Relaxed structures: Rb2KOCl

Films of Rb2KOCl with (110) faces were cut to different thicknesses. Each has the bulk's composition, and bare surfaces. Indices refer to the conventional cell of the ordered crystal (Cmcm). The in-plane lattice was held at the bulk's, and all atoms relaxed.

The (110) surface of Rb2KOCl (Cmcm), 3.9 Å film, relaxed in HSE06:
10
Lattice="9.8786 0 0 0 7.4765 0 0 0 15.9633" pbc="T T F"
Rb 0.137 6.469 6.8
Rb 4.802 6.469 6.8
K 7.409 1.484 7.288
Cl 7.409 4.69 7.332
O 0 1.175 7.982
O 4.939 1.175 7.982
Cl 2.47 5.136 8.631
K 2.47 0.866 8.676
Rb 5.076 3.357 9.163
Rb 9.741 3.357 9.163

The (110) surface of Rb2KOCl (Cmcm), 3.9 Å film, relaxed in PBEsol:
10
Lattice="9.7978 0 0 0 7.3347 0 0 0 15.9633" pbc="T T F"
Rb 0.163 6.318 6.8
Rb 4.735 6.318 6.8
K 7.348 1.441 7.263
Cl 7.348 4.614 7.326
O 0 1.153 7.982
O 4.899 1.153 7.982
Cl 2.449 5.025 8.638
K 2.449 0.864 8.7
Rb 5.062 3.322 9.163
Rb 9.634 3.322 9.163

The (110) surface of Rb2KOCl (Cmcm), 3.9 Å film, relaxed in r2SCAN:
10
Lattice="9.8363 0 0 0 7.4038 0 0 0 15.9633" pbc="T T F"
Rb 0.194 6.377 6.786
Rb 4.725 6.377 6.786
K 7.377 1.429 7.236
Cl 7.377 4.656 7.254
O 0 1.163 7.982
O 4.918 1.163 7.982
K 2.459 0.898 8.727
Cl 2.459 5.075 8.709
Rb 5.112 3.354 9.177
Rb 9.643 3.354 9.177

The (110) surface of Rb2KOCl (Cmcm), 7.9 Å film, relaxed in HSE06:
20
Lattice="9.8786 0 0 0 7.4765 0 0 0 19.9104" pbc="T T F"
Rb 5.071 6.604 6.65
Rb 9.746 6.604 6.65
Cl 2.47 4.91 7.208
K 2.47 1.806 7.291
K 7.409 2.1 7.524
O 4.964 1.286 7.954
O 9.853 1.286 7.954
Cl 7.409 5.159 8.291
Rb 0.212 3.497 9.558
Rb 4.727 3.497 9.558
Rb 5.152 0.028 10.353
Rb 9.666 0.028 10.353
Cl 2.47 5.842 11.619
O 0.025 2.239 11.956
O 4.914 2.239 11.956
K 2.47 1.425 12.386
K 7.409 1.719 12.619
Cl 7.409 6.091 12.703
Rb 0.132 4.398 13.26
Rb 4.807 4.398 13.26

The (110) surface of Rb2KOCl (Cmcm), 7.9 Å film, relaxed in PBEsol:
20
Lattice="9.7978 0 0 0 7.3347 0 0 0 19.9104" pbc="T T F"
Rb 5.039 6.454 6.682
Rb 9.658 6.454 6.682
K 2.449 1.781 7.322
Cl 2.449 4.854 7.339
K 7.348 2.086 7.556
O 4.925 1.273 7.977
O 9.771 1.273 7.977
Cl 7.348 5.1 8.352
Rb 0.211 3.464 9.576
Rb 4.688 3.464 9.576
Rb 5.11 7.329 10.334
Rb 9.587 7.329 10.334
Cl 2.449 5.692 11.558
O 0.027 2.185 11.933
O 4.872 2.185 11.933
K 2.449 1.372 12.355
K 7.348 1.677 12.589
Cl 7.348 5.938 12.572
Rb 0.14 4.338 13.229
Rb 4.759 4.338 13.229

The (110) surface of Rb2KOCl (Cmcm), 7.9 Å film, relaxed in r2SCAN:
20
Lattice="9.8363 0 0 0 7.4038 0 0 0 19.9104" pbc="T T F"
Rb 5.074 6.552 6.642
Rb 9.681 6.552 6.642
K 2.459 1.835 7.294
Cl 2.459 4.942 7.323
K 7.377 2.169 7.553
O 4.949 1.324 7.944
O 9.805 1.324 7.944
Cl 7.377 5.198 8.398
Rb 0.229 3.505 9.604
Rb 4.689 3.505 9.604
Rb 5.147 7.39 10.307
Rb 9.607 7.39 10.307
Cl 2.459 5.696 11.512
O 0.031 2.167 11.966
O 4.887 2.167 11.966
K 2.459 1.321 12.357
K 7.377 1.655 12.616
Cl 7.377 5.952 12.587
Rb 0.156 4.342 13.268
Rb 4.762 4.342 13.268

The (110) surface of Rb2KOCl (Cmcm), 11.8 Å film, relaxed in HSE06:
30
Lattice="9.8786 0 0 0 7.4765 0 0 0 23.8575" pbc="T T F"
Cl 2.47 4.786 6.789
Rb 5.128 6.502 6.796
Rb 9.69 6.502 6.796
K 2.47 1.672 7.139
K 7.409 2.135 7.453
O 4.988 1.277 7.931
O 9.83 1.277 7.931
Cl 7.409 5.04 8.68
Rb 0.46 3.503 9.481
Rb 4.479 3.503 9.481
Rb 5.324 0.113 10.402
Rb 9.494 0.113 10.402
Cl 2.47 5.93 11.068
K 7.409 3.251 11.665
O 0 2.35 11.929
O 4.939 2.35 11.929
K 2.47 1.448 12.192
Cl 7.409 6.246 12.789
Rb 0.385 4.587 13.455
Rb 4.554 4.587 13.455
Rb 5.4 1.196 14.377
Rb 9.418 1.196 14.377
Cl 2.47 7.136 15.177
O 0.049 3.422 15.926
O 4.891 3.422 15.926
K 2.47 2.565 16.404
K 7.409 3.028 16.718
Rb 0.189 5.674 17.061
Rb 4.751 5.674 17.061
Cl 7.409 7.39 17.069

The (110) surface of Rb2KOCl (Cmcm), 11.8 Å film, relaxed in PBEsol:
30
Lattice="9.7978 0 0 0 7.3347 0 0 0 23.8575" pbc="T T F"
Cl 2.449 4.737 6.948
Rb 5.108 6.366 6.852
Rb 9.589 6.366 6.852
K 2.449 1.647 7.205
K 7.348 2.13 7.51
O 4.95 1.271 7.984
O 9.747 1.271 7.984
Cl 7.348 4.979 8.75
Rb 0.456 3.482 9.521
Rb 4.442 3.482 9.521
Rb 5.268 0.088 10.419
Rb 9.428 0.088 10.419
Cl 2.449 5.806 11.108
K 7.348 3.193 11.656
O 0 2.305 11.929
O 4.899 2.305 11.929
K 2.449 1.417 12.202
Cl 7.348 6.139 12.749
Rb 0.37 4.523 13.439
Rb 4.529 4.523 13.439
Rb 5.355 1.128 14.336
Rb 9.341 1.128 14.336
Cl 2.449 6.966 15.107
O 0.051 3.34 15.873
O 4.848 3.34 15.873
K 2.449 2.481 16.348
K 7.348 2.963 16.652
Cl 7.348 7.208 16.909
Rb 0.209 5.579 17.005
Rb 4.69 5.579 17.005

The (110) surface of Rb2KOCl (Cmcm), 11.8 Å film, relaxed in r2SCAN:
30
Lattice="9.8363 0 0 0 7.4038 0 0 0 23.8575" pbc="T T F"
Rb 5.142 6.413 6.813
Rb 9.613 6.413 6.813
Cl 2.459 4.761 6.871
K 2.459 1.64 7.158
K 7.377 2.163 7.465
O 4.977 1.28 7.937
O 9.778 1.28 7.937
Cl 7.377 5.02 8.77
Rb 0.48 3.502 9.498
Rb 4.438 3.502 9.498
Rb 5.31 0.091 10.401
Rb 9.445 0.091 10.401
Cl 2.459 5.865 11.066
K 7.377 3.238 11.644
O 0 2.327 11.929
O 4.918 2.327 11.929
K 2.459 1.416 12.214
Cl 7.377 6.193 12.791
Rb 0.391 4.563 13.456
Rb 4.527 4.563 13.456
Rb 5.398 1.152 14.36
Rb 9.356 1.152 14.36
Cl 2.459 7.038 15.088
O 0.058 3.374 15.921
O 4.86 3.374 15.921
K 2.459 2.491 16.392
K 7.377 3.013 16.7
Rb 0.224 5.644 17.044
Rb 4.695 5.644 17.044
Cl 7.377 7.297 16.987

The (110) surface of Rb2KOCl (Cmcm), 15.8 Å film, relaxed in HSE06:
40
Lattice="9.8786 0 0 0 7.4765 0 0 0 27.8046" pbc="T T F"
Cl 2.47 4.752 6.706
Rb 5.119 6.483 6.793
Rb 9.699 6.483 6.793
K 2.47 1.648 7.128
K 7.409 2.124 7.427
O 4.994 1.262 7.925
O 9.824 1.262 7.925
Cl 7.409 5.037 8.679
Rb 0.468 3.499 9.45
Rb 4.472 3.499 9.45
Rb 5.336 0.121 10.395
Rb 9.482 0.121 10.395
Cl 2.47 5.937 10.91
K 7.409 3.258 11.58
O 4.945 2.371 11.9
O 9.873 2.371 11.9
K 2.47 1.417 12.148
Cl 7.409 6.131 12.883
Rb 0.513 4.627 13.419
Rb 4.426 4.627 13.419
Rb 5.453 1.248 14.386
Rb 9.365 1.248 14.386
Cl 2.47 7.22 14.922
K 7.409 4.457 15.657
O 0.006 3.503 15.904
O 4.933 3.503 15.904
K 2.47 2.617 16.225
Cl 7.409 7.414 16.895
Rb 0.397 5.753 17.41
Rb 4.542 5.753 17.41
Rb 5.407 2.375 18.355
Rb 9.411 2.375 18.355
Cl 2.47 0.837 19.125
O 0.055 4.612 19.879
O 4.884 4.612 19.879
K 2.47 3.75 20.377
K 7.409 4.227 20.676
Rb 0.18 6.868 21.012
Rb 4.759 6.868 21.012
Cl 7.409 1.123 21.098

The (110) surface of Rb2KOCl (Cmcm), 15.8 Å film, relaxed in PBEsol:
40
Lattice="9.7978 0 0 0 7.3347 0 0 0 27.8046" pbc="T T F"
Cl 2.449 4.681 6.889
Rb 5.1 6.332 6.884
Rb 9.597 6.332 6.884
K 2.449 1.599 7.233
K 7.348 2.105 7.517
O 4.958 1.241 8.014
O 9.739 1.241 8.014
Cl 7.348 4.964 8.785
Rb 0.464 3.469 9.515
Rb 4.435 3.469 9.515
Rb 5.289 0.093 10.451
Rb 9.407 0.093 10.451
Cl 2.449 5.823 10.967
K 7.348 3.204 11.604
O 4.904 2.329 11.93
O 9.792 2.329 11.93
K 2.449 1.389 12.18
Cl 7.348 6.035 12.894
Rb 0.503 4.571 13.424
Rb 4.396 4.571 13.424
Rb 5.402 1.192 14.38
Rb 9.295 1.192 14.38
Cl 2.449 7.063 14.91
K 7.348 4.374 15.624
O 0.005 3.434 15.874
O 4.894 3.434 15.874
K 2.449 2.559 16.2
Cl 7.348 7.275 16.838
Rb 0.39 5.67 17.353
Rb 4.509 5.67 17.353
Rb 5.363 2.294 18.289
Rb 9.333 2.294 18.289
Cl 2.449 0.799 19.02
O 0.059 4.522 19.791
O 4.84 4.522 19.791
K 2.449 3.658 20.288
K 7.348 4.164 20.571
Cl 7.348 1.082 20.915
Rb 0.201 6.766 20.921
Rb 4.698 6.766 20.921

The (110) surface of Rb2KOCl (Cmcm), 15.8 Å film, relaxed in r2SCAN:
40
Lattice="9.8363 0 0 0 7.4038 0 0 0 27.8046" pbc="T T F"
Cl 2.459 4.7 6.795
Rb 5.13 6.378 6.825
Rb 9.625 6.378 6.825
K 2.459 1.591 7.169
K 7.377 2.135 7.451
O 4.984 1.248 7.949
O 9.77 1.248 7.949
Cl 7.377 5.004 8.774
Rb 0.484 3.487 9.47
Rb 4.434 3.487 9.47
Rb 5.332 0.093 10.416
Rb 9.423 0.093 10.416
Cl 2.459 5.884 10.91
K 7.377 3.238 11.579
O 4.922 2.349 11.911
O 9.832 2.349 11.911
K 2.459 1.394 12.161
Cl 7.377 6.096 12.894
Rb 0.519 4.609 13.421
Rb 4.4 4.609 13.421
Rb 5.437 1.208 14.384
Rb 9.318 1.208 14.384
Cl 2.459 7.126 14.911
K 7.377 4.424 15.644
O 0.004 3.468 15.893
O 4.914 3.468 15.893
K 2.459 2.579 16.226
Cl 7.377 7.337 16.894
Rb 0.413 5.725 17.389
Rb 4.505 5.725 17.389
Rb 5.402 2.33 18.335
Rb 9.352 2.33 18.335
Cl 2.459 0.813 19.03
O 0.066 4.569 19.856
O 4.852 4.569 19.856
K 2.459 3.682 20.353
K 7.377 4.227 20.635
Cl 7.377 1.118 21.01
Rb 0.212 6.843 20.98
Rb 4.706 6.843 20.98
